Relaxed structures: Ni2P2O7

Films of Ni2P2O7 with (010) faces were cut to different thicknesses. Each has the bulk's composition, and bare surfaces. The in-plane lattice was held at the bulk's, and all atoms relaxed.

Ni2P2O7 (P21/c), spin-polarized, not the ground state, relaxed in HSE06:
{"group": "P2_1/c", "cell": {"a": 4.477, "b": 9.915, "c": 5.221, "beta": 97.45}, "sites": [["Ni", "4e", 0.4052, 0.6568, 0.0825], ["O", "2a", 0, 0, 0], ["O", "4e", 0.1187, 0.7027, 0.762], ["O", "4e", 0.2874, 0.0416, 0.6302], ["O", "4e", 0.3779, 0.1797, 0.0359], ["P", "4e", 0.1414, 0.1114, 0.8425]]}

Ni2P2O7 (P21/c), spin-polarized, not the ground state, relaxed in r2SCAN+rVV10:
{"group": "P2_1/c", "cell": {"a": 4.448, "b": 9.839, "c": 5.178, "beta": 97.31}, "sites": [["Ni", "4e", 0.4012, 0.6565, 0.0801], ["O", "2a", 0, 0, 0], ["O", "4e", 0.1152, 0.7069, 0.7594], ["O", "4e", 0.2861, 0.0431, 0.6236], ["O", "4e", 0.3865, 0.178, 0.0384], ["P", "4e", 0.1441, 0.1125, 0.8427]]}

The (010) surface of Ni2P2O7 (P21/c), 4.9 Å film, spin-polarized, not the ground state, relaxed in HSE06:
11
Lattice="5.2247 -0.012 0 -0.5719 4.4415 0 0 0 17.0856" pbc="T T F"
O 2.853 1.476 6.619
O 0.52 4.011 6.588
Ni 4.463 2.562 7.144
P 1.811 0.658 7.355
O 0.723 1.533 8.045
O 2.612 -0.006 8.543
O 3.93 2.897 9.04
P 2.842 3.771 9.731
Ni 0.19 1.868 9.942
O 4.133 0.418 10.497
O 1.8 2.954 10.467

The (010) surface of Ni2P2O7 (P21/c), 4.9 Å film, spin-polarized, not the ground state, relaxed in PBEsol:
11
Lattice="5.1858 0.0001 0 -0.5574 4.4139 0 0 0 17.0856" pbc="T T F"
O 2.855 1.489 6.6
O 0.499 3.995 6.578
Ni 4.428 2.559 7.15
P 1.798 0.671 7.346
O 0.726 1.576 8.054
O 2.593 0 8.543
O 3.903 2.838 9.032
P 2.83 3.743 9.74
Ni 0.201 1.855 9.936
O 4.129 0.419 10.508
O 1.773 2.925 10.485

The (010) surface of Ni2P2O7 (P21/c), 4.9 Å film, spin-polarized, not the ground state, relaxed in r2SCAN:
11
Lattice="5.203 -0.0041 0 -0.5629 4.4264 0 0 0 17.0856" pbc="T T F"
O 2.847 1.482 6.612
O 0.517 3.999 6.582
Ni 4.442 2.565 7.143
P 1.803 0.662 7.35
O 0.718 1.542 8.048
O 2.601 -0.002 8.543
O 3.922 2.881 9.038
P 2.838 3.76 9.735
Ni 0.198 1.857 9.943
O 4.123 0.423 10.504
O 1.793 2.94 10.473

The (010) surface of Ni2P2O7 (P21/c), 4.9 Å film, spin-polarized, not the ground state, relaxed in r2SCAN+rVV10:
11
Lattice="5.1791 -0.0048 0 -0.5609 4.413 0 0 0 17.0856" pbc="T T F"
O 2.837 1.48 6.609
O 0.513 3.985 6.578
Ni 4.419 2.56 7.141
P 1.794 0.661 7.349
O 0.712 1.539 8.048
O 2.59 -0.002 8.543
O 3.907 2.869 9.037
P 2.825 3.748 9.736
Ni 0.199 1.848 9.944
O 4.105 0.423 10.508
O 1.781 2.928 10.476

The (010) surface of Ni2P2O7 (P21/c), 9.8 Å film, spin-polarized, not the ground state, relaxed in HSE06:
22
Lattice="5.2247 -0.012 0 -0.5719 4.4415 0 0 0 21.9994" pbc="T T F"
O 0.486 4.045 6.453
O 2.876 1.44 6.693
Ni 4.505 2.566 7.096
P 1.76 0.631 7.315
O 0.693 1.489 8.041
O 1.858 4.229 8.487
O 4.102 3.179 8.924
P 2.879 3.811 9.589
Ni 0.221 1.832 10.056
O 3.856 0.583 10.409
O 2.067 2.779 10.368
O 1.244 0.589 11.59
O 4.68 2.773 11.631
Ni 2.834 1.826 11.943
P 0.266 3.817 12.41
O 1.49 3.185 13.075
O 4.471 4.223 13.512
O 3.306 1.483 13.959
P 4.372 0.625 14.684
Ni 1.893 2.572 14.904
O 0.264 1.446 15.306
O 3.099 4.039 15.546

The (010) surface of Ni2P2O7 (P21/c), 9.8 Å film, spin-polarized, not the ground state, relaxed in PBEsol:
22
Lattice="5.1858 0.0001 0 -0.5574 4.4139 0 0 0 21.9994" pbc="T T F"
O 0.467 4.009 6.456
O 2.852 1.471 6.685
Ni 4.461 2.555 7.126
P 1.74 0.635 7.315
O 0.676 1.487 8.081
O 1.889 4.186 8.464
O 4.137 3.168 8.959
P 2.879 3.793 9.607
Ni 0.209 1.825 10.06
O 3.825 0.603 10.444
O 2.042 2.751 10.37
O 1.233 0.603 11.555
O 4.635 2.751 11.63
Ni 2.802 1.825 11.939
P 0.286 3.793 12.392
O 1.544 3.168 13.04
O 4.482 4.186 13.536
O 3.269 1.487 13.919
P 4.333 0.635 14.684
Ni 1.869 2.555 14.874
O 0.259 1.471 15.315
O 3.06 4.009 15.544

The (010) surface of Ni2P2O7 (P21/c), 9.8 Å film, spin-polarized, not the ground state, relaxed in r2SCAN:
22
Lattice="5.203 -0.0041 0 -0.5629 4.4264 0 0 0 21.9994" pbc="T T F"
O 0.483 4.031 6.453
O 2.864 1.455 6.697
Ni 4.483 2.569 7.108
P 1.75 0.634 7.317
O 0.685 1.486 8.058
O 1.869 4.206 8.479
O 4.118 3.18 8.943
P 2.876 3.801 9.598
Ni 0.219 1.822 10.059
O 3.832 0.589 10.428
O 2.06 2.762 10.365
O 1.231 0.591 11.571
O 4.661 2.76 11.634
Ni 2.821 1.819 11.941
P 0.275 3.803 12.401
O 1.516 3.182 13.056
O 4.471 4.204 13.521
O 3.286 1.484 13.942
P 4.352 0.632 14.682
Ni 1.882 2.571 14.892
O 0.263 1.458 15.302
O 3.084 4.029 15.547

The (010) surface of Ni2P2O7 (P21/c), 9.8 Å film, spin-polarized, not the ground state, relaxed in r2SCAN+rVV10:
22
Lattice="5.1791 -0.0048 0 -0.5609 4.413 0 0 0 21.9994" pbc="T T F"
O 0.478 4.018 6.452
O 2.853 1.457 6.701
Ni 4.459 2.565 7.113
P 1.741 0.632 7.321
O 0.676 1.48 8.064
O 1.863 4.188 8.477
O 4.111 3.175 8.951
P 2.864 3.788 9.603
Ni 0.218 1.813 10.06
O 3.81 0.589 10.437
O 2.046 2.747 10.364
O 1.221 0.591 11.563
O 4.636 2.745 11.635
Ni 2.808 1.81 11.94
P 0.274 3.791 12.397
O 1.521 3.177 13.048
O 4.453 4.186 13.522
O 3.266 1.478 13.935
P 4.331 0.63 14.679
Ni 1.87 2.567 14.886
O 0.263 1.459 15.299
O 3.068 4.016 15.548

The (010) surface of Ni2P2O7 (P21/c), 14.7 Å film, spin-polarized, not the ground state, relaxed in HSE06:
33
Lattice="5.2247 -0.012 0 -0.5719 4.4415 0 0 0 26.9131" pbc="T T F"
O 0.519 4.038 6.429
O 2.904 1.444 6.666
Ni 4.542 2.558 7.079
P 1.796 0.625 7.289
O 0.729 1.475 8.024
O 1.917 4.215 8.442
O 4.146 3.16 8.917
P 2.913 3.799 9.563
Ni 0.242 1.818 10.04
O 2.094 2.767 10.332
O 3.887 0.57 10.384
O 1.303 0.53 11.449
O 4.687 2.76 11.663
Ni 2.826 1.798 11.904
P 0.335 3.815 12.351
O 1.52 3.165 13.054
O 0 0 13.457
O 3.133 1.265 13.859
P 4.318 0.615 14.562
Ni 1.827 2.632 15.009
O -0.034 1.67 15.25
O 3.349 3.9 15.464
O 0.766 3.86 16.529
O 2.559 1.662 16.581
Ni 4.411 2.612 16.874
P 1.739 0.631 17.35
O 0.507 1.27 17.996
O 2.736 0.215 18.471
O 3.924 2.955 18.89
P 2.857 3.805 19.624
Ni 0.11 1.872 19.834
O 1.749 2.985 20.248
O 4.134 0.391 20.484

The (010) surface of Ni2P2O7 (P21/c), 14.7 Å film, spin-polarized, not the ground state, relaxed in PBEsol:
33
Lattice="5.1858 0.0001 0 -0.5574 4.4139 0 0 0 26.9131" pbc="T T F"
O 0.495 3.999 6.454
O 2.876 1.469 6.681
Ni 4.491 2.543 7.129
P 1.769 0.626 7.312
O 0.705 1.472 8.082
O 1.935 4.173 8.447
O 4.174 3.151 8.969
P 2.908 3.776 9.602
Ni 0.227 1.802 10.065
O 3.853 0.583 10.445
O 2.069 2.73 10.353
O 1.292 0.531 11.418
O 4.642 2.722 11.68
Ni 2.791 1.785 11.917
P 0.347 3.784 12.343
O 1.557 3.15 13.046
O 0 0 13.457
O 3.071 1.264 13.867
P 4.282 0.63 14.571
Ni 1.838 2.629 14.996
O -0.014 1.692 15.233
O 3.337 3.883 15.496
O 0.775 3.831 16.468
O 2.559 1.684 16.56
Ni 4.401 2.612 16.849
P 1.72 0.638 17.311
O 0.454 1.263 17.944
O 2.693 0.241 18.466
O 3.923 2.942 18.831
P 2.859 3.788 19.601
Ni 0.137 1.871 19.784
O 1.752 2.945 20.233
O 4.133 0.415 20.459

The (010) surface of Ni2P2O7 (P21/c), 14.7 Å film, spin-polarized, not the ground state, relaxed in r2SCAN:
33
Lattice="5.203 -0.0041 0 -0.5629 4.4264 0 0 0 26.9131" pbc="T T F"
O 0.513 4.022 6.438
O 2.889 1.457 6.679
Ni 4.516 2.559 7.099
P 1.782 0.626 7.3
O 0.716 1.47 8.048
O 1.922 4.193 8.445
O 4.158 3.162 8.943
P 2.908 3.786 9.581
Ni 0.237 1.804 10.05
O 2.085 2.745 10.336
O 3.861 0.573 10.414
O 1.29 0.524 11.431
O 4.665 2.738 11.677
Ni 2.81 1.786 11.911
P 0.339 3.797 12.347
O 1.539 3.159 13.045
O 0 0 13.457
O 3.101 1.263 13.868
P 4.301 0.625 14.566
Ni 1.83 2.636 15.002
O -0.025 1.684 15.236
O 3.35 3.898 15.482
O 0.779 3.85 16.499
O 2.555 1.678 16.577
Ni 4.403 2.618 16.863
P 1.732 0.636 17.332
O 0.482 1.261 17.971
O 2.718 0.23 18.468
O 3.925 2.952 18.865
P 2.858 3.796 19.613
Ni 0.124 1.863 19.814
O 1.751 2.965 20.235
O 4.127 0.4 20.475

The (010) surface of Ni2P2O7 (P21/c), 14.7 Å film, spin-polarized, not the ground state, relaxed in r2SCAN+rVV10:
33
Lattice="5.1791 -0.0048 0 -0.5609 4.413 0 0 0 26.9131" pbc="T T F"
O 0.505 4.01 6.445
O 2.874 1.459 6.69
Ni 4.489 2.555 7.112
P 1.77 0.624 7.312
O 0.704 1.465 8.063
O 1.913 4.176 8.452
O 4.148 3.156 8.958
P 2.893 3.773 9.593
Ni 0.233 1.796 10.058
O 2.07 2.728 10.341
O 3.838 0.571 10.432
O 1.28 0.52 11.425
O 4.639 2.719 11.687
Ni 2.795 1.777 11.917
P 0.337 3.783 12.347
O 1.543 3.152 13.041
O 0 0 13.457
O 3.075 1.256 13.873
P 4.281 0.626 14.566
Ni 1.824 2.632 14.996
O -0.02 1.689 15.227
O 3.338 3.888 15.488
O 0.781 3.838 16.481
O 2.548 1.68 16.572
Ni 4.385 2.612 16.855
P 1.726 0.635 17.32
O 0.47 1.252 17.955
O 2.705 0.232 18.461
O 3.914 2.943 18.851
P 2.848 3.784 19.602
Ni 0.13 1.853 19.801
O 1.744 2.949 20.223
O 4.113 0.399 20.468
